Relaxed structures: GaBP2

The Ga and B atoms of GaBP2 were arranged in different patterns on the sites that they share. All patterns used one cell of 16 atoms with 8 of these sites, and the atoms and the lattice relaxed.

GaBP2 (P-4m2), relaxed in PBE (VASP):
{"group": "P-4m2", "cell": {"a": 3.509, "c": 10.331}, "sites": [["B", "2g", 0, 0.5, 0.6059], ["Ga", "2g", 0, 0.5, 0.1435], ["P", "1a", 0, 0, 0], ["P", "1d", 0, 0, 0.5], ["P", "2f", 0.5, 0.5, 0.2899]]}

GaBP2 (P-4m2), Pmm2 order with 67% unlike pairs, relaxed in PBE (VASP):
{"group": "P-4m2", "cell": {"a": 3.503, "c": 5.183}, "sites": [["B", "1c", 0.5, 0.5, 0.5], ["Ga", "1a", 0, 0, 0], ["P", "2g", 0, 0.5, 0.7088]]}

GaBP2 (P-4m2), Pmm2 order with 33% unlike pairs, relaxed in PBE (VASP):
{"group": "P-4m2", "cell": {"a": 3.509, "c": 10.331}, "sites": [["B", "2g", 0, 0.5, 0.6059], ["Ga", "2g", 0, 0.5, 0.1435], ["P", "1a", 0, 0, 0], ["P", "1d", 0, 0, 0.5], ["P", "2f", 0.5, 0.5, 0.2899]]}
